TiVCr2N4 (Pmmm)

The starting structure is that of TiN (Fm-3m), with 1/2 of the Ti replaced by Cr and 1/4 of the Ti replaced by V in one ordered arrangement.

r2SCAN: meta-GGA DFT (VASP), gave the structure
PET-OMat-S: machine-learned potential, relaxed for itself
LAK: meta-GGA DFT (VASP), at the r2SCAN geometry

Computing times, on virtual CPUs of a shared Intel Xeon server
Method | k-points | One run
r2SCAN (VASP) | 12×8×6 | 2.5 min on 16 CPUs
LAK (VASP) | 12×8×6 | 8.5 min on 4 CPUs
TASK (VASP) | 12×8×6 | 25 min on 4 CPUs
HSE06 (VASP) | 7×5×3 | 30 min on 16 CPUs
PET-OMat-S | n/a | under 1 s on 1 CPU
One run is the wall time to compute the 8-atom cell from scratch, at fixed geometry with those k-points, plus any analysis of its bands, orbitals and charges, which differs between methods.

A machine-learned potential finds that this structure, once disturbed, distorts and gains at least 12 meV per atom. r2SCAN tends to overstate a metal's moments. Optical values are for the mean permittivity over polarisations, from direct transitions, broadened by 0.1 eV or more, and lack excitons, local fields and phonons. They have a k-mesh of their own (18×12×10), which can leave them a few per cent off. Free electrons have Gaussian fillings of 0.2 eV here, and an assumed damping of 0.1 eV. In tests on known metals, the reflectance of orange or red light was typically 5 points off, but up to 30 in coloured ones such as copper and gold. Where d or f shells are partly filled, semilocal DFT can put their empty levels several eV too low, or make an insulator a metal, and the spectrum is then far off. Bulk TiVCr2N4 was computed with parallel spins. At its relaxed geometry under PBEsol, one antiparallel start ends about 100 meV per magnetic atom higher, and no other order was tried. That test may not hold for r2SCAN, which finds much larger moments.

Property | r2SCAN | PET-OMat-S | LAK
Formation energy (eV/atom) | −1.172 | −0.918 | n/a
Spin moment per atom (μB) | 0.88 | n/a | 0.69
Volume per atom (Å³) | 9.21 | 8.99 | n/a
Reflectance at 589 nm (%) | 39.9 | n/a | n/a

It has no band gap in r2SCAN, and the states at the Fermi level are mainly V d and Cr d. PBEsol+DMFT in the program w2dynamics has no result, as it moved more charge than its fixed density allows.

At 0 K, PET-OMat-S finds it unstable, with imaginary vibration at the zone centre (down to 87i cm⁻¹).

{"space_group": "Pmmm (No. 47)", "abc_angstrom": [2.961, 4.198, 5.929], "angles": [90, 90, 90], "sites": [["N", "2r", 0, 0.5, 0.2471], ["N", "1d", 0.5, 0, 0.5], ["N", "1b", 0.5, 0, 0], ["Ti", "1h", 0.5, 0.5, 0.5], ["V", "1f", 0.5, 0.5, 0], ["Cr", "2q", 0, 0, 0.2503]]}